Monoclinic Pb2SrCaSe4 from first principles

This crystal was built from Ba2SrCaTe4 (P2/m) by replacing Ba by Pb, then replacing Te by Se.

HSE06: hybrid DFT (VASP), gave the structure
G0W0@HSE06: many-body GW (VASP), at the HSE06 geometry
r2SCAN: meta-GGA DFT (VASP), relaxed for itself

Computing times, on virtual CPUs of a shared Intel Xeon server
Method | k-points | One run
HSE06 (VASP) | 2×4×2 | not given
r2SCAN (VASP) | 3×5×3 | not given
GLLB-SC (GPAW) | 3×5×3 | 91 s on 2 CPUs
rMGGAC (VASP) | 3×5×3 | not given
HSE12 (VASP) | 2×3×2 | not given
G0W0@HSE06 (VASP) | 2×3×2 | not given
evGW@r2SCAN (VASP) | 2×3×2 | not given
One run is the wall time to compute the 8-atom cell from scratch, at fixed geometry with those k-points, plus any analysis of its bands, orbitals and charges, which differs between methods. Semilocal runs correct the energies, forces and stresses of HSE06 (VASP) for a coarse k-mesh, and a single run's time leaves them out.

The G0W0@HSE06 gap is rough, as its basis and k-mesh aren't fully converged. Spin-orbit coupling is left out of the properties listed below, though the crystal holds Pb. The HSE06 k-mesh is coarse, which can put its gap about 0.05 eV off.

The crystal is monoclinic (P2/m). Its primitive cell in POSCAR format:
Pb2SrCaSe4
1.0
7.5239 0 0.001
0 4.3446 0
-2.5065 0 7.1379
Ca Sr Se Pb
1 1 4 2
Direct
0.5 0 0.5
0 0.5 0.5
0.2549 0 0.746
0.7451 0 0.254
0.2586 0.5 0.2577
0.7414 0.5 0.7423
0 0 0
0.5 0.5 0

Sr has 6 Se at 3.08 Å; Ca has 6 Se at 3.02 to 3.03 Å; Pb has 6 Se at 3.07 to 3.13 Å.

At 0 K, the machine-learned potential PET-MAD-S 1.6 finds no imaginary vibration in a supercell of 16 atoms.

Band gap (eV): HSE06 gives 2.05, G0W0@HSE06 gives 2.34, r2SCAN gives 1.82
Formation energy (eV/atom): HSE06 gives −1.400, r2SCAN gives −1.489
Volume per atom (Å³): HSE06 gives 29.17, r2SCAN gives 29.26
Harmonic-mean electron mass (m_e): HSE06 gives 0.228, r2SCAN gives 0.239
Harmonic-mean hole mass (m_e): HSE06 gives 0.32, r2SCAN gives 0.33

In HSE06 the gap is direct; the valence edge is mainly Se p and Pb s; the conduction edge is mainly Pb p and Se s. evGW@r2SCAN tends to overestimate gaps. The self-consistent evGW@r2SCAN in the program VASP gives a band gap of 2.36 eV. LDA in the program GPAW disagrees on the band gap, giving 1.23 eV.